Relaxed structures: Ti2IrNiSi2

Films of Ti2IrNiSi2 with (100) faces were cut to different thicknesses. Each has the bulk's composition, and bare surfaces. Indices refer to the conventional cell of the ordered crystal (Pmn21). The in-plane lattice was held at the bulk's, and all atoms relaxed.

Ti2IrNiSi2 (Pmn21), relaxed in PBEsol (GPAW):
{"group": "Pmn2_1", "cell": {"a": 3.72, "b": 6.179, "c": 7.114}, "sites": [["Ir", "2a", 0, 0.3923, 0.9397], ["Ni", "2a", 0, 0.9011, 0.5612], ["Si", "2a", 0, 0.0118, 0.8754], ["Si", "2a", 0, 0.5204, 0.6244], ["Ti", "2a", 0, 0.2739, 0.3205], ["Ti", "2a", 0, 0.7764, 0.1787]]}

The (100) surface of Ti2IrNiSi2 (Pmn21), 3.7 Å film, relaxed in r2SCAN (VASP):
12
Lattice="6.2189 0 0 0 7.1295 0 0 0 14.8597" pbc="T T F"
Si 3.308 6.331 6.105
Si 0.136 4.368 6.323
Ir 2.57 4.035 6.72
Ni 5.652 6.609 6.705
Ti 4.781 2.291 6.843
Ti 1.739 1.32 6.855
Ti 4.479 4.885 8.004
Ti 1.438 5.856 8.017
Ir 3.648 0.47 8.14
Ni 0.567 3.044 8.154
Si 6.083 0.803 8.536
Si 2.911 2.766 8.755

The (100) surface of Ti2IrNiSi2 (Pmn21), 3.7 Å film, relaxed in PBEsol (GPAW):
12
Lattice="6.1788 0 0 0 7.1146 0 0 0 14.8597" pbc="T T F"
Si 3.291 6.293 6.099
Si 0.126 4.387 6.301
Ir 2.552 4.014 6.726
Ni 5.623 6.615 6.722
Ti 1.726 1.302 6.849
Ti 4.75 2.29 6.846
Ti 4.452 4.859 8.011
Ti 1.429 5.847 8.014
Ir 3.626 0.457 8.134
Ni 0.555 3.058 8.138
Si 6.053 0.83 8.559
Si 2.888 2.736 8.761

The (100) surface of Ti2IrNiSi2 (Pmn21), 5.6 Å film, relaxed in r2SCAN (VASP):
18
Lattice="6.2189 0 0 0 7.1295 0 0 0 16.7195" pbc="T T F"
Si 3.464 6.142 6.256
Si 0.024 4.495 6.429
Ir 2.348 4.042 6.475
Ti 1.781 1.168 6.658
Ti 4.777 2.392 6.728
Ni 5.624 6.7 6.652
Ir 3.57 0.467 8.36
Si 6.105 0.847 8.36
Si 2.866 2.872 8.36
Ni 0.544 3.067 8.36
Ti 4.581 4.881 8.36
Ti 1.496 5.72 8.36
Ti 4.777 2.392 9.991
Ti 1.781 1.168 10.062
Ni 5.624 6.7 10.068
Ir 2.348 4.042 10.244
Si 0.024 4.495 10.291
Si 3.464 6.142 10.464

The (100) surface of Ti2IrNiSi2 (Pmn21), 5.6 Å film, relaxed in PBEsol (GPAW):
18
Lattice="6.1788 0 0 0 7.1146 0 0 0 16.7195" pbc="T T F"
Si 3.436 6.122 6.264
Si 0.015 4.493 6.434
Ir 2.333 4.024 6.475
Ti 1.774 1.162 6.662
Ti 4.745 2.377 6.728
Ni 5.596 6.696 6.66
Ir 3.56 0.449 8.36
Si 6.077 0.874 8.36
Si 2.851 2.844 8.36
Ni 0.541 3.089 8.36
Ti 4.532 4.856 8.36
Ti 1.482 5.727 8.36
Ti 4.745 2.377 9.991
Ti 1.774 1.162 10.057
Ni 5.596 6.696 10.06
Ir 2.333 4.024 10.244
Si 0.015 4.493 10.285
Si 3.436 6.122 10.455

The (100) surface of Ti2IrNiSi2 (Pmn21), 7.4 Å film, relaxed in r2SCAN (VASP):
24
Lattice="6.2189 0 0 0 7.1295 0 0 0 18.5792" pbc="T T F"
Si 3.599 5.892 6.198
Ir 2.322 3.986 6.542
Si 0.04 4.563 6.457
Ni 5.622 6.71 6.621
Ti 1.672 1.327 6.697
Ti 4.735 2.465 6.727
Ir 3.567 0.481 8.039
Ni 0.523 3.059 8.315
Si 6.037 0.812 8.386
Ti 4.585 4.835 8.434
Ti 1.461 5.802 8.4
Si 2.863 2.844 8.474
Ti 1.634 1.27 10.145
Si 3.356 6.409 10.105
Ti 4.758 2.238 10.18
Si 0.182 4.377 10.194
Ni 5.696 6.624 10.264
Ir 2.652 4.046 10.54
Ti 4.547 4.892 11.882
Ti 1.484 6.03 11.852
Ir 3.897 0.422 12.038
Ni 0.597 3.145 11.958
Si 6.179 0.998 12.123
Si 2.62 2.327 12.381

The (100) surface of Ti2IrNiSi2 (Pmn21), 7.4 Å film, relaxed in PBEsol (GPAW):
24
Lattice="6.1788 0 0 0 7.1146 0 0 0 18.5792" pbc="T T F"
Si 3.562 5.904 6.194
Si 0.009 4.554 6.446
Ir 2.296 3.992 6.543
Ni 5.595 6.717 6.625
Ti 1.656 1.307 6.709
Ti 4.724 2.429 6.74
Ir 3.546 0.48 8.044
Ni 0.508 3.053 8.304
Si 6.01 0.804 8.412
Ti 4.537 4.83 8.429
Ti 1.454 5.782 8.399
Si 2.848 2.835 8.469
Si 3.331 6.392 10.11
Ti 1.642 1.272 10.15
Ti 4.725 2.224 10.18
Si 0.169 4.362 10.168
Ni 5.67 6.61 10.275
Ir 2.632 4.037 10.535
Ti 1.455 5.987 11.84
Ti 4.523 4.865 11.871
Ir 3.883 0.435 12.036
Ni 0.584 3.159 11.955
Si 6.17 0.997 12.133
Si 2.617 2.347 12.385
